Relaxed structures: HfWSi

The amount of Mo in HfWSi was varied, by putting it in place of one W atom in cells of 24 and 12 atoms. In each cell the atoms and the lattice relaxed.

HfWSi (Pnma), relaxed in vdW-DF3-opt1 (Quantum ESPRESSO):
{"group": "Pnma", "cell": {"a": 6.911, "b": 3.49, "c": 8.156}, "sites": [["Hf", "4c", 0.0428, 0.25, 0.8339], ["Si", "4c", 0.2449, 0.75, 0.6403], ["W", "4c", 0.1328, 0.25, 0.4393]]}

HfWSi (Pnma), relaxed in WC (Quantum ESPRESSO):
{"group": "Pnma", "cell": {"a": 6.904, "b": 3.485, "c": 8.15}, "sites": [["Hf", "4c", 0.0422, 0.25, 0.8337], ["Si", "4c", 0.2442, 0.75, 0.6404], ["W", "4c", 0.1329, 0.25, 0.4392]]}

Mo substituting for W in HfWSi (Pnma), 12.5% Mo, relaxed in r2SCAN (our DFT code):
24
Lattice="0 -7.0056 0 6.9045 3.5028 0.0015 0.0017 3.5028 8.1568" pbc="T T T"
W 4.371 -2.627 0.492
Mo 4.375 0.876 0.497
Si 1.769 -2.627 1.143
Si 1.771 0.876 1.137
Hf 6.615 -0.876 1.361
Hf 6.615 2.628 1.361
Hf 3.162 -0.876 2.72
Hf 3.162 2.627 2.72
Si 5.221 -2.627 2.936
Si 5.222 0.876 2.939
W 0.92 -2.627 3.586
W 0.92 0.876 3.584
W 5.987 -0.877 4.574
W 5.987 2.629 4.574
Si 1.684 -0.875 5.221
Si 1.684 2.627 5.221
Hf 3.74 -2.627 5.44
Hf 3.746 0.876 5.44
Hf 0.288 -2.627 6.796
Hf 0.3 0.876 6.796
Si 5.136 -0.882 7.019
Si 5.136 2.634 7.019
W 2.533 -0.871 7.662
W 2.533 2.622 7.662

Mo substituting for W in HfWSi (Pnma), 12.5% Mo, relaxed in PBEsol (our DFT code):
24
Lattice="0 -6.9527 0 6.8811 3.4764 0.0013 0.0015 3.4764 8.1281" pbc="T T T"
W 4.353 -2.607 0.494
Mo 4.357 0.869 0.498
Si 1.76 -2.607 1.141
Si 1.765 0.869 1.136
Hf 6.593 -0.87 1.353
Hf 6.593 2.608 1.353
Hf 3.151 -0.869 2.713
Hf 3.151 2.607 2.713
Si 5.201 -2.607 2.924
Si 5.202 0.869 2.924
W 0.913 -2.607 3.57
W 0.914 0.869 3.568
W 5.968 -0.87 4.561
W 5.968 2.608 4.561
Si 1.681 -0.869 5.205
Si 1.681 2.607 5.205
Hf 3.727 -2.607 5.419
Hf 3.733 0.869 5.419
Hf 0.287 -2.607 6.775
Hf 0.298 0.869 6.775
Si 5.12 -0.877 6.993
Si 5.12 2.615 6.993
W 2.528 -0.865 7.632
W 2.528 2.604 7.632

Mo substituting for W in HfWSi (Pnma), 12.5% Mo, relaxed in HSE06 (our DFT code):
24
Lattice="0 -7.0035 0 6.9032 3.5017 0.0012 0.0015 3.5017 8.1495" pbc="T T T"
W 4.37 -2.626 0.488
Mo 4.374 0.875 0.495
Si 1.771 -2.626 1.142
Si 1.772 0.875 1.136
Hf 6.61 -0.875 1.358
Hf 6.61 2.626 1.358
Hf 3.159 -0.875 2.716
Hf 3.159 2.626 2.716
Si 5.222 -2.626 2.933
Si 5.223 0.875 2.937
W 0.919 -2.626 3.585
W 0.92 0.875 3.583
W 5.985 -0.877 4.567
W 5.985 2.628 4.567
Si 1.682 -0.876 5.216
Si 1.682 2.626 5.216
Hf 3.741 -2.626 5.435
Hf 3.748 0.875 5.436
Hf 0.288 -2.626 6.79
Hf 0.304 0.875 6.79
Si 5.132 -0.884 7.014
Si 5.132 2.635 7.014
W 2.533 -0.872 7.658
W 2.533 2.623 7.658

Mo substituting for W in HfWSi (Pnma), 25% Mo, relaxed in r2SCAN (our DFT code):
12
Lattice="0 -3.4937 0 -6.9179 0 -0.0032 -0.0038 0 -8.1624" pbc="T T T"
Mo -2.539 -2.62 -7.668
Si -5.148 -2.62 -7.029
Hf -0.294 -0.873 -6.802
Hf -3.755 -0.873 -5.444
Si -1.69 -2.62 -5.222
W -6 -2.62 -4.58
W -0.922 -0.873 -3.585
Si -5.232 -0.873 -2.943
Hf -3.169 -2.62 -2.719
Hf -6.621 -2.62 -1.365
Si -1.775 -0.873 -1.135
W -4.383 -0.873 -0.502

Mo substituting for W in HfWSi (Pnma), 25% Mo, relaxed in PBEsol (our DFT code):
12
Lattice="0 -3.4687 0 -6.8897 0 -0.0027 -0.0031 0 -8.1329" pbc="T T T"
Mo -2.531 -2.602 -7.637
Si -5.128 -2.602 -7.001
Hf -0.294 -0.867 -6.78
Hf -3.741 -0.867 -5.421
Si -1.686 -2.602 -5.208
W -5.977 -2.602 -4.567
W -0.917 -0.867 -3.568
Si -5.208 -0.867 -2.93
Hf -3.155 -2.602 -2.711
Hf -6.594 -2.602 -1.357
Si -1.765 -0.867 -1.131
W -4.362 -0.867 -0.502

Mo substituting for W in HfWSi (Pnma), 25% Mo, relaxed in vdW-DF3-opt1 (Quantum ESPRESSO):
12
Lattice="0 -3.4846 0 -6.9149 0 -0.0033 -0.0039 0 -8.1585" pbc="T T T"
Mo -2.541 -2.613 -7.662
Si -5.152 -2.613 -7.023
Hf -0.301 -0.871 -6.803
Hf -3.76 -0.871 -5.437
Si -1.697 -2.613 -5.224
W -6 -2.613 -4.58
W -0.92 -0.871 -3.581
Si -5.222 -0.871 -2.94
Hf -3.161 -2.613 -2.721
Hf -6.614 -2.613 -1.36
Si -1.767 -0.871 -1.135
W -4.378 -0.871 -0.504

Mo substituting for W in HfWSi (Pnma), 25% Mo, relaxed in WC (Quantum ESPRESSO):
12
Lattice="0 -3.4802 0 -6.9086 0 -0.0031 -0.0037 0 -8.1514" pbc="T T T"
Mo -2.538 -2.61 -7.655
Si -5.142 -2.61 -7.017
Hf -0.296 -0.87 -6.797
Hf -3.752 -0.87 -5.433
Si -1.691 -2.61 -5.22
W -5.994 -2.61 -4.577
W -0.92 -0.87 -3.577
Si -5.222 -0.87 -2.937
Hf -3.162 -2.61 -2.718
Hf -6.612 -2.61 -1.36
Si -1.77 -0.87 -1.134
W -4.374 -0.87 -0.504

Mo substituting for W in HfWSi (Pnma), 25% Mo, relaxed in HSE06 (our DFT code):
12
Lattice="0 -3.4914 0 -6.9181 0 -0.0028 -0.0034 0 -8.1529" pbc="T T T"
Mo -2.541 -2.619 -7.661
Si -5.147 -2.619 -7.021
Hf -0.299 -0.873 -6.796
Hf -3.756 -0.873 -5.439
Si -1.688 -2.619 -5.217
W -6.001 -2.619 -4.572
W -0.921 -0.873 -3.583
Si -5.234 -0.873 -2.939
Hf -3.167 -2.619 -2.717
Hf -6.619 -2.619 -1.362
Si -1.778 -0.873 -1.13
W -4.38 -0.873 -0.498
